Relaxed structures: Li3Mg3Ag2

The amount of Au in Li3Mg3Ag2 was varied, by putting it in place of one Mg atom (site 1 of 2) in cells of 32 and 16 atoms. In each cell the atoms and the lattice relaxed.

Au substituting for Mg (site 1 of 2) in Li3Mg3Ag2 (Amm2), 8.33% Au, relaxed in PBEsol (VASP):
{"group": "Cmm2", "cell": {"a": 9.508, "b": 11.949, "c": 9.977}, "sites": [["Ag", "2a", 0, 0, 0.6632], ["Ag", "2b", 0, 0.5, 0.6571], ["Ag", "4c", 0.25, 0.25, 0.8405], ["Ag", "4d", 0.247, 0, 0.3382], ["Ag", "4e", 0, 0.2399, 0.1618], ["Au", "2b", 0, 0.5, 0.1509], ["Li", "4c", 0.25, 0.25, 0.3366], ["Li", "4d", 0.2474, 0, 0.8339], ["Li", "4e", 0, 0.1235, 0.4137], ["Li", "4e", 0, 0.1283, 0.9155], ["Li", "4e", 0, 0.3783, 0.9137], ["Li", "4e", 0, 0.3839, 0.3888], ["Mg", "2a", 0, 0, 0.1724], ["Mg", "4e", 0, 0.251, 0.676], ["Mg", "8f", 0.2355, 0.3732, 0.0926], ["Mg", "8f", 0.2483, 0.3789, 0.5872]]}

Au substituting for Mg (site 1 of 2) in Li3Mg3Ag2 (Amm2), 16.7% Au, relaxed in PBEsol (VASP):
16
Lattice="0 6.637 0 -4.5786 3.3185 4.5554 4.5786 3.3185 4.5554" pbc="T T T"
Li -0.04 6.637 1.141
Ag -0.085 3.319 1.177
Mg -2.289 3.319 3.265
Mg 0.097 5.015 3.431
Ag -2.289 6.637 3.411
Ag 2.289 6.637 3.443
Mg 0.097 8.259 3.431
Au 2.289 3.319 3.469
Li 2.289 4.914 5.593
Li 2.289 8.36 5.593
Ag 0.085 6.637 5.733
Li 0.04 9.956 5.697
Li -2.289 5.106 5.765
Li -2.289 8.168 5.765
Mg -0.097 8.334 7.986
Mg -0.097 11.577 7.986
